Relaxed structures: Mn2SnSe4

In Mn2SnSe4, every Sn atom was replaced by Si or Ge. Each began in the structure of Mn2SnSe4, and the atoms and the lattice relaxed within its symmetry.

Mn2SnSe4 (Cmmm), spin-polarized, relaxed in r2SCAN:
{"group": "Cmmm", "cell": {"a": 7.719, "b": 10.913, "c": 3.836}, "sites": [["Mn", "4e", 0.25, 0.25, 0], ["Se", "4g", 0.2476, 0.5, 0], ["Se", "4j", 0, 0.253, 0.5], ["Sn", "2c", 0, 0.5, 0.5]]}

Mn2SnSe4 (Cmmm), spin-polarized, relaxed in PBEsol:
{"group": "Cmmm", "cell": {"a": 7.491, "b": 10.623, "c": 3.765}, "sites": [["Mn", "4e", 0.25, 0.25, 0], ["Se", "4g", 0.2407, 0, 0], ["Se", "4j", 0, 0.2457, 0.5], ["Sn", "2c", 0, 0.5, 0.5]]}

Mn2SnSe4 (Cmmm), spin-polarized, relaxed in r2SCAN+rVV10:
{"group": "Cmmm", "cell": {"a": 7.653, "b": 10.837, "c": 3.818}, "sites": [["Mn", "4e", 0.25, 0.25, 0], ["Se", "4g", 0.2498, 0, 0], ["Se", "4j", 0, 0.2516, 0.5], ["Sn", "2c", 0, 0.5, 0.5]]}

Mn2SnSe4 (Cmmm), spin-polarized, relaxed in HISS:
{"group": "Cmmm", "cell": {"a": 7.805, "b": 10.98, "c": 3.839}, "sites": [["Mn", "4e", 0.25, 0.25, 0], ["Se", "4g", 0.2406, 0.5, 0], ["Se", "4j", 0, 0.2573, 0.5], ["Sn", "2c", 0, 0.5, 0.5]]}

Mn2SnSe4 (Cmmm), spin-polarized, relaxed in HSE06:
{"group": "Cmmm", "cell": {"a": 7.789, "b": 10.971, "c": 3.842}, "sites": [["Mn", "4e", 0.25, 0.25, 0], ["Se", "4g", 0.2435, 0.5, 0], ["Se", "4j", 0, 0.2553, 0.5], ["Sn", "2c", 0, 0.5, 0.5]]}

Mn2SiSe4 (Cmmm), spin-polarized, relaxed in PBEsol:
{"group": "Cmmm", "cell": {"a": 7.558, "b": 10.302, "c": 3.564}, "sites": [["Mn", "4e", 0.25, 0.25, 0], ["Se", "4g", 0.2311, 0.5, 0], ["Se", "4j", 0, 0.2605, 0.5], ["Si", "2c", 0, 0.5, 0.5]]}

Mn2SiSe4 (Cmmm), spin-polarized, relaxed in r2SCAN+rVV10:
{"group": "Cmmm", "cell": {"a": 7.687, "b": 10.563, "c": 3.638}, "sites": [["Mn", "4e", 0.25, 0.25, 0], ["Se", "4g", 0.2261, 0.5, 0], ["Se", "4j", 0, 0.2661, 0.5], ["Si", "2c", 0, 0.5, 0.5]]}

Mn2SiSe4 (started in Cmmm), spin-polarized, relaxed in HISS:
{"group": "P2/m", "cell": {"a": 6.641, "b": 3.652, "c": 6.642, "beta": 107.3}, "sites": [["Mn", "1c", 0, 0, 0.5], ["Mn", "1d", 0.5, 0, 0], ["Se", "2m", 0.2835, 0, 0.2837], ["Se", "2n", 0.2723, 0.5, 0.7276], ["Si", "1h", 0.5, 0.5, 0.5]]}

Mn2SiSe4 (started in Cmmm), spin-polarized, relaxed in HSE06:
{"group": "P2/m", "cell": {"a": 6.631, "b": 3.654, "c": 6.632, "beta": 107.38}, "sites": [["Mn", "1c", 0, 0, 0.5], ["Mn", "1d", 0.5, 0, 0], ["Se", "2m", 0.2813, 0, 0.2814], ["Se", "2n", 0.2706, 0.5, 0.7294], ["Si", "1h", 0.5, 0.5, 0.5]]}

Mn2GeSe4 (Cmmm), spin-polarized, not the ground state, relaxed in PBEsol:
{"group": "Cmmm", "cell": {"a": 7.451, "b": 10.314, "c": 3.64}, "sites": [["Ge", "2c", 0, 0.5, 0.5], ["Mn", "4e", 0.25, 0.25, 0], ["Se", "4g", 0.2472, 0.5, 0], ["Se", "4j", 0, 0.2505, 0.5]]}

Mn2GeSe4 (Cmmm), spin-polarized, not the ground state, relaxed in r2SCAN+rVV10:
{"group": "Cmmm", "cell": {"a": 7.644, "b": 10.603, "c": 3.691}, "sites": [["Ge", "2c", 0, 0.5, 0.5], ["Mn", "4e", 0.25, 0.25, 0], ["Se", "4g", 0.2381, 0.5, 0], ["Se", "4j", 0, 0.2575, 0.5]]}

Mn2GeSe4 (started in Cmmm), spin-polarized, not the ground state, relaxed in HISS:
{"group": "P2/m", "cell": {"a": 6.66, "b": 3.725, "c": 6.661, "beta": 107.89}, "sites": [["Ge", "1h", 0.5, 0.5, 0.5], ["Mn", "1c", 0, 0, 0.5], ["Mn", "1d", 0.5, 0, 0], ["Se", "2m", 0.2743, 0, 0.2741], ["Se", "2n", 0.2662, 0.5, 0.7337]]}

Mn2GeSe4 (started in Cmmm), spin-polarized, not the ground state, relaxed in HSE06:
{"group": "P2/m", "cell": {"a": 6.652, "b": 3.726, "c": 6.652, "beta": 108.02}, "sites": [["Ge", "1h", 0.5, 0.5, 0.5], ["Mn", "1c", 0, 0, 0.5], ["Mn", "1d", 0.5, 0, 0], ["Se", "2m", 0.2715, 0, 0.2713], ["Se", "2n", 0.2641, 0.5, 0.7358]]}

Mn2GeSe4 (Cmmm), held on the lattice of Mn2SnSe4, spin-polarized, relaxed in r2SCAN:
{"group": "Cmmm", "cell": {"a": 7.72, "b": 10.911, "c": 3.836}, "sites": [["Ge", "2c", 0, 0.5, 0.5], ["Mn", "4e", 0.25, 0.25, 0], ["Se", "4g", 0.2327, 0.5, 0], ["Se", "4j", 0, 0.2642, 0.5]]}

Mn2GeSe4 (Cmmm), held on the lattice of Mn2SnSe4, spin-polarized, relaxed in PBEsol:
{"group": "Cmmm", "cell": {"a": 7.491, "b": 10.623, "c": 3.765}, "sites": [["Ge", "2c", 0, 0.5, 0.5], ["Mn", "4e", 0.25, 0.25, 0], ["Se", "4g", 0.2429, 0.5, 0], ["Se", "4j", 0, 0.2566, 0.5]]}

Mn2GeSe4 (Cmmm), held on the lattice of Mn2SnSe4, spin-polarized, relaxed in r2SCAN+rVV10:
{"group": "Cmmm", "cell": {"a": 7.653, "b": 10.838, "c": 3.818}, "sites": [["Ge", "2c", 0, 0.5, 0.5], ["Mn", "4e", 0.25, 0.25, 0], ["Se", "4g", 0.2353, 0.5, 0], ["Se", "4j", 0, 0.2627, 0.5]]}

Mn2GeSe4 (Cmmm), held on the lattice of Mn2SnSe4, spin-polarized, relaxed in HISS:
{"group": "Cmmm", "cell": {"a": 7.805, "b": 10.979, "c": 3.839}, "sites": [["Ge", "2c", 0, 0.5, 0.5], ["Mn", "4e", 0.25, 0.25, 0], ["Se", "4g", 0.2252, 0.5, 0], ["Se", "4j", 0, 0.2705, 0.5]]}

Mn2GeSe4 (Cmmm), held on the lattice of Mn2SnSe4, spin-polarized, relaxed in HSE06:
{"group": "Cmmm", "cell": {"a": 7.79, "b": 10.969, "c": 3.842}, "sites": [["Ge", "2c", 0, 0.5, 0.5], ["Mn", "4e", 0.25, 0.25, 0], ["Se", "4g", 0.2276, 0.5, 0], ["Se", "4j", 0, 0.2682, 0.5]]}
